Relaxed structures: In5PAs4

Biaxial strain was applied to In5PAs4 in the (100) plane. Positive strain is tensile. Indices refer to the conventional cell of the ordered crystal (Imm2). On the cubic axes of the simpler crystal in which P and As aren't told apart, (100) is of the type {110}. The atoms and the rest of the lattice relaxed, so that the only stress is the imposed one.

In5PAs4 (Imm2), relaxed in vdW-DF-cx (SIESTA):
{"group": "Imm2", "cell": {"a": 4.314, "b": 21.564, "c": 6.092}, "sites": [["As", "4d", 0, 0.0987, 0.2493], ["As", "4d", 0, 0.3016, 0.2502], ["In", "2a", 0, 0, 0.9884], ["In", "4d", 0, 0.2003, 0.0032], ["In", "4d", 0, 0.4031, 0.0026], ["P", "2b", 0, 0.5, 0.251]]}

In5PAs4 (Imm2), +0.75% biaxial strain in the (100) plane, relaxed in r2SCAN (VASP):
{"group": "Imm2", "cell": {"a": 4.272, "b": 21.618, "c": 6.108}, "sites": [["As", "4d", 0, 0.0986, 0.2485], ["As", "4d", 0, 0.3014, 0.2492], ["In", "2a", 0, 0, 0.9893], ["In", "4d", 0, 0.2002, 0.0039], ["In", "4d", 0, 0.4031, 0.0038], ["P", "2b", 0, 0.5, 0.2497]]}

In5PAs4 (Imm2), +0.75% biaxial strain in the (100) plane, relaxed in PBEsol (GPAW):
{"group": "Imm2", "cell": {"a": 4.248, "b": 21.504, "c": 6.075}, "sites": [["As", "4d", 0, 0.0986, 0.2484], ["As", "4d", 0, 0.3015, 0.2491], ["In", "2a", 0, 0, 0.9889], ["In", "4d", 0, 0.2002, 0.0042], ["In", "4d", 0, 0.4032, 0.0039], ["P", "2b", 0, 0.5, 0.2499]]}

In5PAs4 (Imm2), +0.75% biaxial strain in the (100) plane, relaxed in vdW-DF-cx (SIESTA):
{"group": "Imm2", "cell": {"a": 4.292, "b": 21.726, "c": 6.138}, "sites": [["As", "4d", 0, 0.0987, 0.2485], ["As", "4d", 0, 0.3015, 0.249], ["In", "2a", 0, 0, 0.9896], ["In", "4d", 0, 0.2002, 0.004], ["In", "4d", 0, 0.4031, 0.0037], ["P", "2b", 0, 0.5, 0.2499]]}

In5PAs4 (Imm2), +1.5% biaxial strain in the (100) plane, relaxed in r2SCAN (VASP):
{"group": "Imm2", "cell": {"a": 4.252, "b": 21.779, "c": 6.154}, "sites": [["As", "4d", 0, 0.0986, 0.7523], ["As", "4d", 0, 0.3014, 0.7517], ["In", "2a", 0, 0, 0.0098], ["In", "4d", 0, 0.2002, 0.9953], ["In", "4d", 0, 0.4031, 0.9953], ["P", "2b", 0, 0.5, 0.7512]]}

In5PAs4 (Imm2), +1.5% biaxial strain in the (100) plane, relaxed in PBEsol (GPAW):
{"group": "Imm2", "cell": {"a": 4.227, "b": 21.664, "c": 6.12}, "sites": [["As", "4d", 0, 0.0986, 0.7525], ["As", "4d", 0, 0.3015, 0.7519], ["In", "2a", 0, 0, 0.0101], ["In", "4d", 0, 0.2002, 0.995], ["In", "4d", 0, 0.4032, 0.9951], ["P", "2b", 0, 0.5, 0.7511]]}

In5PAs4 (Imm2), +1.5% biaxial strain in the (100) plane, relaxed in vdW-DF-cx (SIESTA):
{"group": "Imm2", "cell": {"a": 4.27, "b": 21.888, "c": 6.184}, "sites": [["As", "4d", 0, 0.0987, 0.2477], ["As", "4d", 0, 0.3015, 0.2479], ["In", "2a", 0, 0, 0.9908], ["In", "4d", 0, 0.2002, 0.0047], ["In", "4d", 0, 0.4032, 0.0047], ["P", "2b", 0, 0.5, 0.2491]]}

In5PAs4 (Imm2), +2.25% biaxial strain in the (100) plane, relaxed in r2SCAN (VASP):
{"group": "Imm2", "cell": {"a": 4.234, "b": 21.94, "c": 6.199}, "sites": [["As", "4d", 0, 0.0986, 0.2469], ["As", "4d", 0, 0.3014, 0.2475], ["In", "2a", 0, 0, 0.9911], ["In", "4d", 0, 0.2001, 0.0055], ["In", "4d", 0, 0.4031, 0.0055], ["P", "2b", 0, 0.5, 0.248]]}

In5PAs4 (Imm2), +2.25% biaxial strain in the (100) plane, relaxed in PBEsol (GPAW):
{"group": "Imm2", "cell": {"a": 4.208, "b": 21.824, "c": 6.165}, "sites": [["As", "4d", 0, 0.0986, 0.2467], ["As", "4d", 0, 0.3015, 0.2473], ["In", "2a", 0, 0, 0.9909], ["In", "4d", 0, 0.2002, 0.0058], ["In", "4d", 0, 0.4032, 0.0058], ["P", "2b", 0, 0.5, 0.248]]}

In5PAs4 (Imm2), +2.25% biaxial strain in the (100) plane, relaxed in vdW-DF-cx (SIESTA):
{"group": "Imm2", "cell": {"a": 4.251, "b": 22.049, "c": 6.229}, "sites": [["As", "4d", 0, 0.0987, 0.2469], ["As", "4d", 0, 0.3015, 0.247], ["In", "2a", 0, 0, 0.9917], ["In", "4d", 0, 0.2001, 0.0055], ["In", "4d", 0, 0.4032, 0.0056], ["P", "2b", 0, 0.5, 0.2483]]}

In5PAs4 (Imm2), +2.25% biaxial strain in the (100) plane, other dimensions held, relaxed in r2SCAN (VASP):
{"group": "Imm2", "cell": {"a": 4.293, "b": 21.94, "c": 6.199}, "sites": [["As", "4d", 0, 0.0986, 0.248], ["As", "4d", 0, 0.3013, 0.2486], ["In", "2a", 0, 0, 0.9901], ["In", "4d", 0, 0.2001, 0.0043], ["In", "4d", 0, 0.403, 0.0045], ["P", "2b", 0, 0.5, 0.2489]]}

In5PAs4 (Imm2), +2.25% biaxial strain in the (100) plane, other dimensions held, relaxed in PBEsol (GPAW):
{"group": "Imm2", "cell": {"a": 4.271, "b": 21.824, "c": 6.165}, "sites": [["As", "4d", 0, 0.0986, 0.2479], ["As", "4d", 0, 0.3014, 0.2485], ["In", "2a", 0, 0, 0.9897], ["In", "4d", 0, 0.2001, 0.0045], ["In", "4d", 0, 0.4032, 0.0046], ["P", "2b", 0, 0.5, 0.2491]]}

In5PAs4 (Imm2), +2.25% biaxial strain in the (100) plane, other dimensions held, relaxed in vdW-DF-cx (SIESTA):
{"group": "Imm2", "cell": {"a": 4.314, "b": 22.049, "c": 6.229}, "sites": [["As", "4d", 0, 0.0986, 0.2481], ["As", "4d", 0, 0.3015, 0.2482], ["In", "2a", 0, 0, 0.9905], ["In", "4d", 0, 0.2001, 0.0043], ["In", "4d", 0, 0.4031, 0.0045], ["P", "2b", 0, 0.5, 0.2493]]}
